PtCu6 (R-3m)

The starting structure is that of Cu (Fm-3m), with 1/7 of the Cu replaced by Pt in one ordered arrangement.

How was it computed?
Structure relaxed by r2SCAN in the program VASP. Relaxed separately: the machine-learned potential PET-OMat-S.

Computing times, on virtual CPUs of a shared Intel Xeon server
Method | k-points | One run
r2SCAN (VASP) | 17×17×17 | 6.4 min on 16 CPUs
r2SCAN+rVV10 (VASP) | 17×17×17 | 17 min on 16 CPUs
PET-OMat-S | n/a | under 1 s on 1 CPU
One run is the wall time to compute the 7-atom cell from scratch, at fixed geometry with those k-points, plus any analysis of its bands, orbitals and charges, which differs between methods.

The density of states is a broadened average over interpolated bands, and can be 20% or more from the value at the Fermi level itself. The k-mesh alone can make changes of about 3% in the density of states, so its trend here is hardly resolved.

What does the calculation predict?
Method | Formation energy (eV/atom) | Volume per atom (Å³) | Bulk modulus (GPa) | Density of states at E_F (states/eV per atom)
r2SCAN | −0.028 | 12.28 | n/a | 0.31
PET-OMat-S | −0.028 | 12.57 | 154 | n/a

It has no band gap in r2SCAN, and the states at the Fermi level are mainly Cu d and Cu p. The tight-binding model GFN1-xTB disagrees on the volume per atom, giving 14.47 Å³.

What is known of its stability?
At 0 K, PET-OMat-S finds no imaginary vibration at the zone centre.

Where are the atoms?
Trigonal, R-3m (No. 166, hexagonal axes), with a = 2.616 Å, c = 43.486 Å
Cu 6c (0, 0, 0.1435), 6c (0, 0, 0.4303), 6c (0, 0, 0.2824)
Pt 3a (0, 0, 0)